Orthorhombic Rh2Pt7 from first principles

This crystal was derived from Co2Pt7 (Fmmm; itself a constructed crystal) by replacing Co by Rh.

Method
Our DFT code relaxed the cell in PBEsol, with our DFT code's soft PAW datasets, plane waves to 420 eV, Gaussian smearing of 0.1 eV. A copy was also relaxed with the hybrid HSE06 (our DFT code) and the machine-learned potential PET-OMat-S.

Computing times, on virtual CPUs of a shared AMD EPYC server
Method | k-points | One run
PBEsol (our DFT code) | 9×9×9 | 76 s on 1 CPU
SCAN+rVV10 (VASP) | 9×9×9 | not given
r2SCAN (our DFT code) | 9×9×9 | 73 s on 1 CPU
HSE06 (our DFT code) | 9×9×9 | 98 s on 16 CPUs
PET-OMat-S | n/a | under 1 s on 1 CPU
PBEsol+DMFT (w2dynamics) | 10×10×10 | not given
One run is the wall time to compute the 9-atom cell from scratch, at fixed geometry with those k-points, plus any analysis of its bands, orbitals and charges, which differs between methods. DMFT's k-points and times are for primitive cells, which can have fewer atoms, and one run covers its bands and all the iterations of its loop.

HSE06 tends to make a metal's bands too wide and its moments too large, so a GGA is often nearer to measurement. The density of states is a broadened average over interpolated bands, and can be 20% or more from the value at the Fermi level itself.

Structure
The crystal is orthorhombic (Fmmm). Its primitive cell in JSON:
{"lattice_angstrom": [[3.8855, 0.0, 0.0], [-1.9427, -5.8302, 0.0], [-1.9427, 0.0, -5.8384]], "species": ["Rh", "Rh", "Pt", "Pt", "Pt", "Pt", "Pt", "Pt", "Pt"], "fractional": [[0.6685, 0.3369, 0.0], [0.3315, 0.6631, 0.0], [0.0, 0.0, 0.0], [0.665, 0.0, 0.33], [0.335, 0.0, 0.67], [0.6682, 0.665, 0.6713], [0.3318, 0.335, 0.3287], [0.0031, 0.335, 0.6713], [0.9969, 0.665, 0.3287]]}

Stability
At 0 K, PBEsol finds no imaginary vibration at the zone centre.

Properties
Property | PBEsol | HSE06 | PET-OMat-S
Formation energy (eV/atom) | −0.006 | 0.001 | −0.015
Volume per atom (Å³) | 14.70 | 14.78 | 15.27
Bulk modulus (GPa) | 290 | n/a | 234
Density of states at E_F (states/eV per atom) | 1.89 | 1.40 | n/a

It has no band gap in PBEsol, and the states at the Fermi level are mainly Pt d and Rh d. It has none in HSE06 either. Dynamical mean-field theory (PBEsol+DMFT in w2dynamics; U = 4.5 eV and J = 0.67 eV on Rh d) describes the paramagnet at 600 K. Such results depend on U and J. The paramagnet is a Fermi liquid. It has a mass enhancement of 1.1 and no large unscreened d moment.

Experiment
The measured Young's modulus is 196.5 GPa (quoted by Zarinejad et al., 2023; on samples of about this composition whose sites are disordered), while PBEsol gives 247 GPa.